Relaxed structures: In4Ga2PAs5

One point defect at a time was put into In4Ga2PAs5: Ga vacancy; P-on-In antisite (next to 3 As and 1 P); In vacancy (next to 4 As). The perfect cell has 36 atoms. Its lattice was held, and the atoms relaxed.

A neutral Ga vacancy in In4Ga2PAs5 (C2), 36-atom cell, relaxed in r2SCAN:
35
Lattice="-5.9188 0 -5.9199 2.948 8.9383 -5.9085 2.948 -8.9383 -5.9085" pbc="T T T"
In -1.46 -1.616 -13.331
In 1.489 1.56 -13.268
Ga -1.529 4.457 -13.264
P -0.061 -5.701 -11.805
As -0.014 -0.014 -11.795
P -2.958 3.13 -11.836
As 0.019 5.8 -11.842
As -2.965 8.902 -11.819
Ga -1.508 -4.548 -10.352
In 1.488 -1.661 -10.387
In 4.389 1.556 -10.37
Ga 1.529 4.4 -10.401
In -1.459 1.682 -10.329
In -1.506 7.304 -10.303
As 2.938 -5.817 -8.868
As -0.04 -3.163 -8.861
As 2.922 -0.028 -8.878
As -2.959 0.102 -8.86
As 2.976 5.801 -8.9
As -3.006 -5.844 -8.835
As -0.028 3.324 -8.829
As -2.91 5.64 -8.826
Ga 1.446 -4.489 -7.364
In -1.482 -1.509 -7.416
In 1.465 1.664 -7.416
In 1.456 7.322 -7.396
In -4.408 1.656 -7.301
As -0.021 5.648 -5.99
P 0.022 -5.833 -5.939
As 2.931 -3.127 -5.885
As -0.021 0.082 -5.921
In -1.576 1.668 -4.501
Ga 1.517 4.454 -4.474
In 1.481 -1.477 -4.425
As -2.956 -0.008 -2.972

A neutral Ga vacancy in In4Ga2PAs5 (C2), 36-atom cell, relaxed in PBEsol:
35
Lattice="-5.9077 0 -5.9105 2.9378 8.9034 -5.8944 2.9378 -8.9034 -5.8944" pbc="T T T"
In -1.447 -1.617 -13.314
In 1.48 1.547 -13.237
Ga -1.531 4.438 -13.238
P -0.03 -5.642 -11.822
As -0.021 -0.014 -11.761
P -2.96 3.122 -11.812
As 0.012 5.78 -11.815
As -2.965 8.858 -11.791
In 1.494 -1.672 -10.382
Ga 1.503 4.375 -10.363
Ga -1.499 -4.537 -10.343
In 4.369 1.546 -10.346
In -1.455 1.693 -10.301
In -1.522 7.261 -10.265
As 2.931 -5.788 -8.85
As 2.909 -0.038 -8.861
As 2.964 5.78 -8.882
As -2.996 -5.826 -8.823
As -0.043 -3.153 -8.846
As -2.956 0.112 -8.842
As -0.081 3.362 -8.761
As -2.856 5.563 -8.755
In -1.482 -1.5 -7.404
In 1.454 1.667 -7.411
In 1.438 7.286 -7.372
Ga 1.434 -4.477 -7.342
In -4.4 1.655 -7.276
As -0.068 5.573 -6.034
P 0.008 -5.814 -5.917
As 2.925 -3.112 -5.874
As -0.024 0.09 -5.912
In -1.58 1.676 -4.502
Ga 1.516 4.473 -4.467
In 1.477 -1.465 -4.417
As -2.948 -0.008 -2.975

A neutral Ga vacancy in In4Ga2PAs5 (C2), 36-atom cell, relaxed in r2SCAN+rVV10:
35
Lattice="-5.8934 0 -5.8936 2.9395 8.898 -5.8864 2.9395 -8.898 -5.8864" pbc="T T T"
In -1.44 -1.615 -13.28
In 1.489 1.551 -13.215
Ga -1.514 4.437 -13.212
P -0.038 -5.65 -11.783
P -2.94 3.119 -11.788
As 0.025 5.775 -11.794
As -2.949 8.856 -11.768
As -0.009 -0.013 -11.743
In 1.492 -1.667 -10.358
Ga 1.521 4.381 -10.351
Ga -1.494 -4.529 -10.316
In 4.375 1.545 -10.33
In -1.445 1.682 -10.281
In -1.5 7.263 -10.251
As 2.97 5.777 -8.866
As -2.987 -5.818 -8.802
As 2.931 -5.786 -8.834
As -0.037 -3.15 -8.827
As 2.914 -0.037 -8.848
As -2.944 0.107 -8.822
As -0.041 3.33 -8.769
As -2.871 5.587 -8.763
In -1.472 -1.501 -7.387
In 1.464 1.656 -7.392
In 1.447 7.285 -7.366
Ga 1.441 -4.47 -7.332
In -4.389 1.65 -7.265
As -0.039 5.594 -5.995
P 0.019 -5.806 -5.909
As 2.922 -3.111 -5.864
As -0.018 0.086 -5.898
In -1.57 1.67 -4.491
Ga 1.514 4.447 -4.457
In 1.478 -1.467 -4.409
As -2.941 -0.004 -2.964

A neutral P-on-In antisite (next to 3 As and 1 P) in In4Ga2PAs5 (C2), 36-atom cell, relaxed in r2SCAN:
36
Lattice="-5.9188 0 -5.9199 2.948 8.9383 -5.9085 2.948 -8.9383 -5.9085" pbc="T T T"
In -1.489 -1.556 -13.311
Ga -1.526 4.423 -13.29
In 1.443 1.573 -13.243
P 0.04 -5.709 -11.772
As -2.941 -3.149 -11.807
As -0.052 -0.003 -11.753
P -2.965 3.122 -11.835
As -0.029 5.785 -11.841
In 4.469 1.624 -10.434
Ga 1.468 4.413 -10.384
In -1.507 7.414 -10.411
Ga -1.387 -4.463 -10.349
In 1.495 -1.551 -10.297
In -1.577 1.599 -10.318
As -0.057 -8.909 -8.887
As -2.935 -5.795 -8.883
As -3.164 0.05 -8.851
As 3.02 0.052 -8.9
As 2.919 5.749 -8.884
As -2.936 5.812 -8.872
As 3.018 -5.958 -8.784
As 0.027 -3.126 -8.809
As -0.034 3.134 -8.848
In 1.422 7.348 -7.454
In -1.546 -1.527 -7.413
P -4.426 1.518 -7.393
In 1.515 1.591 -7.392
Ga 1.472 -4.536 -7.303
Ga -1.492 4.477 -7.307
As -0.037 0.033 -5.952
P -0.024 -5.821 -5.912
As 0.036 5.789 -5.848
In 1.397 -1.594 -4.481
In -1.531 1.609 -4.478
Ga 1.557 4.395 -4.414
As 0.039 0.064 -0.203

A neutral P-on-In antisite (next to 3 As and 1 P) in In4Ga2PAs5 (C2), 36-atom cell, relaxed in PBEsol:
36
Lattice="-5.9077 0 -5.9105 2.9378 8.9034 -5.8944 2.9378 -8.9034 -5.8944" pbc="T T T"
As 2.899 0.027 -14.721
In -1.502 -1.562 -13.297
In 1.438 1.578 -13.203
Ga -1.526 4.412 -13.244
P -0.046 -5.84 -11.854
As -2.974 -3.111 -11.777
As -0.074 -0.003 -11.751
As -0.02 5.765 -11.802
Ga -1.464 -4.507 -10.38
In 4.435 1.594 -10.401
Ga 1.494 4.417 -10.362
In 1.456 -1.557 -10.301
In -1.567 1.609 -10.313
In -1.482 7.375 -10.342
As -2.961 -5.794 -8.855
As -0.008 -3.169 -8.86
As 2.979 0.024 -8.892
As -0.005 3.116 -8.855
As -2.965 5.769 -8.882
As 2.971 -5.853 -8.797
As 2.933 5.75 -8.842
As -3.078 0.143 -8.715
In -1.5 -1.555 -7.398
In 1.518 1.58 -7.376
Ga -1.528 4.41 -7.369
In 1.454 7.338 -7.389
Ga 1.438 -4.492 -7.307
P -4.396 1.665 -7.315
As -5.804 0.08 -6.041
P -0.015 -5.795 -5.897
As 0.013 0 -5.929
P 2.934 3.116 -5.905
As -0.03 5.751 -5.893
In -1.509 1.548 -4.47
Ga 1.502 4.4 -4.454
In 1.457 -1.518 -4.36

A neutral P-on-In antisite (next to 3 As and 1 P) in In4Ga2PAs5 (C2), 36-atom cell, relaxed in r2SCAN+rVV10:
36
Lattice="-5.8934 0 -5.8936 2.9395 8.898 -5.8864 2.9395 -8.898 -5.8864" pbc="T T T"
As 2.883 0.029 -14.738
In -1.477 -1.552 -13.258
In 1.442 1.565 -13.188
Ga -1.514 4.404 -13.235
As -2.923 -3.137 -11.757
P -2.947 3.109 -11.786
As -0.023 5.761 -11.794
P 0.042 -5.685 -11.731
As -0.047 -0.005 -11.704
In 4.459 1.616 -10.395
In -1.501 7.384 -10.375
Ga -1.379 -4.444 -10.305
In 1.496 -1.545 -10.256
In -1.566 1.588 -10.275
Ga 1.466 4.394 -10.345
As 3.015 0.053 -8.866
As -2.92 -5.767 -8.845
As 0.034 -3.116 -8.773
As -3.149 0.051 -8.815
As -0.029 3.121 -8.815
As 2.913 5.722 -8.85
As -2.919 5.787 -8.837
As 3.013 -5.926 -8.748
In -1.538 -1.52 -7.39
P -4.396 1.524 -7.352
In 1.514 1.584 -7.364
In 1.416 7.311 -7.425
Ga 1.472 -4.518 -7.275
Ga -1.482 4.457 -7.283
P -0.021 -5.793 -5.888
As -0.034 0.033 -5.932
As 0.038 5.757 -5.822
In 1.392 -1.587 -4.465
In -1.521 1.599 -4.457
Ga 1.553 4.373 -4.394
As 0.036 0.065 -0.205

A neutral In vacancy (next to 4 As) in In4Ga2PAs5 (C2), 36-atom cell, relaxed in r2SCAN:
35
Lattice="-5.9188 0 -5.9199 2.948 8.9383 -5.9085 2.948 -8.9383 -5.9085" pbc="T T T"
In -1.49 -1.578 -13.323
In 1.484 1.541 -13.269
Ga -1.472 4.447 -13.289
P -0.023 -5.768 -11.81
As 2.863 -3.086 -11.755
As -0.059 0.013 -11.785
P -2.971 3.175 -11.821
In -1.325 7.356 -10.492
In 4.395 1.491 -10.376
Ga 1.534 4.444 -10.436
Ga -1.488 -4.495 -10.323
In -1.591 1.597 -10.313
In 1.286 -1.576 -10.168
As -2.991 -5.885 -8.886
As 2.939 -5.771 -8.87
As -0.002 3.167 -8.885
As -2.899 5.834 -8.938
As 2.976 5.793 -8.893
As 2.894 0.009 -8.824
As -2.779 -0.077 -8.687
As -0.261 -3.124 -8.626
In -4.359 1.596 -7.424
Ga -1.52 4.463 -7.357
In 1.454 7.355 -7.408
Ga 1.382 -4.487 -7.327
In 1.445 1.604 -7.294
As -2.724 -3.119 -6.149
As -0.161 -0.088 -6.091
As -5.873 -0.015 -5.968
P 0.015 -5.88 -5.9
As 2.925 -3.134 -5.878
In -1.438 1.592 -4.54
Ga 1.498 4.482 -4.468
In 1.485 -1.411 -4.412
As -2.922 0.03 -3.004

A neutral In vacancy (next to 4 As) in In4Ga2PAs5 (C2), 36-atom cell, relaxed in PBEsol:
35
Lattice="-5.9077 0 -5.9105 2.9378 8.9034 -5.8944 2.9378 -8.9034 -5.8944" pbc="T T T"
In -1.499 -1.573 -13.296
In 1.473 1.54 -13.239
Ga -1.468 4.442 -13.235
P -0.028 -5.749 -11.782
As -0.064 0.013 -11.757
P -2.969 3.146 -11.791
As 2.856 -3.073 -11.729
In -1.326 7.307 -10.47
In 4.378 1.497 -10.356
Ga 1.508 4.446 -10.426
Ga -1.472 -4.459 -10.298
In -1.6 1.575 -10.274
In 1.278 -1.59 -10.143
As -2.986 -5.848 -8.868
As 2.927 -5.764 -8.851
As -0.006 3.155 -8.868
As -2.901 5.811 -8.915
As 2.969 5.769 -8.875
As 2.877 0.015 -8.808
As -0.304 -3.055 -8.581
As -2.732 -0.127 -8.625
In -4.334 1.58 -7.417
In 1.45 7.325 -7.392
Ga 1.36 -4.455 -7.337
In 1.424 1.59 -7.268
Ga -1.519 4.439 -7.34
As -2.69 -3.051 -6.17
As -0.206 -0.137 -6.125
As -5.856 -0.012 -5.955
P 0.008 -5.845 -5.891
As 2.908 -3.122 -5.864
In -1.429 1.57 -4.55
Ga 1.493 4.451 -4.457
In 1.48 -1.389 -4.402
As -2.919 0.032 -3.002

A neutral In vacancy (next to 4 As) in In4Ga2PAs5 (C2), 36-atom cell, relaxed in r2SCAN+rVV10:
35
Lattice="-5.8934 0 -5.8936 2.9395 8.898 -5.8864 2.9395 -8.898 -5.8864" pbc="T T T"
In -1.477 -1.576 -13.271
In 1.484 1.53 -13.217
Ga -1.455 4.428 -13.233
P -0.019 -5.736 -11.76
P -2.953 3.162 -11.77
As 2.852 -3.066 -11.704
As -0.057 0.013 -11.735
In -1.303 7.318 -10.46
Ga 1.534 4.428 -10.401
Ga -1.479 -4.47 -10.275
In 4.383 1.475 -10.338
In -1.586 1.585 -10.261
In 1.274 -1.575 -10.118
As -2.978 -5.862 -8.85
As 0.003 3.16 -8.852
As -2.878 5.813 -8.907
As 2.972 5.766 -8.862
As 2.932 -5.744 -8.838
As 2.882 0.008 -8.788
As -0.283 -3.093 -8.568
As -2.744 -0.098 -8.627
In -4.333 1.589 -7.397
In 1.45 7.317 -7.379
Ga 1.375 -4.464 -7.302
In 1.437 1.597 -7.263
Ga -1.51 4.446 -7.327
As -2.686 -3.089 -6.148
As -0.176 -0.107 -6.089
P 0.019 -5.856 -5.877
As 2.913 -3.119 -5.855
As -5.844 -0.016 -5.946
In -1.425 1.582 -4.53
Ga 1.494 4.464 -4.451
In 1.482 -1.393 -4.395
As -2.906 0.032 -2.994
